Monoclinic Hf3ZrGe4 from first principles

Hf3ZrGe4 was modelled from ZrGe (Cmcm) by replacing 75% of the Zr by Hf in an ordered pattern.

Our DFT code relaxed the cell in r2SCAN, with our DFT code's soft PAW datasets, plane waves to 500 eV, Gaussian smearing of 0.1 eV. A copy was also relaxed with PBEsol (our DFT code) and the machine-learned potential PET-OMAD-S.

Computing times, on virtual CPUs of a shared AMD EPYC server
Method | k-points | One run
r2SCAN (our DFT code) | 8×8×8 | 3.9 min on 1 CPU
PBEsol (our DFT code) | 8×8×8 | 2.5 min on 1 CPU
LAK (VASP) | 8×8×8 | not given
TM (VASP) | 8×8×8 | not given
PET-OMAD-S | n/a | under 1 s on 1 CPU
One run is the wall time to compute the 8-atom cell from scratch, at fixed geometry with those k-points, plus any analysis of its bands, orbitals and charges, which differs between methods.

The density of states is a broadened average over interpolated bands, and can be 20% or more from the value at the Fermi level itself.

Property | Method and value
Formation energy (eV/atom) | r2SCAN gives −0.719, PBEsol gives −0.758, PET-OMAD-S gives −0.769
Volume per atom (Å³) | r2SCAN gives 18.28, PBEsol gives 17.90, PET-OMAD-S gives 18.00
Bulk modulus (GPa) | PET-OMAD-S gives 125
Density of states within 0.4 eV of E_F (states/eV per atom) | r2SCAN gives 0.34, PBEsol gives 0.35

It has no band gap in r2SCAN, and the states at the Fermi level are mainly Hf d and Zr d.

At 0 K, r2SCAN finds no imaginary vibration at the zone centre.

The crystal is monoclinic (Cm). Its primitive cell in POSCAR format:
Hf3ZrGe4
1.0
-1.8836 5.023 0
-3.7698 -0.001 3.8605
3.7698 0.001 3.8605
Ge Hf Zr
4 3 1
Direct
0.1783 0.5807 0.1698
0.1783 0.0802 0.6693
0.8235 0.4194 0.8306
0.8196 0.9197 0.3303
0.7154 0.4456 0.3035
0.7154 0.9465 0.8044
0.2839 0.0542 0.1958
0.2855 0.5537 0.6963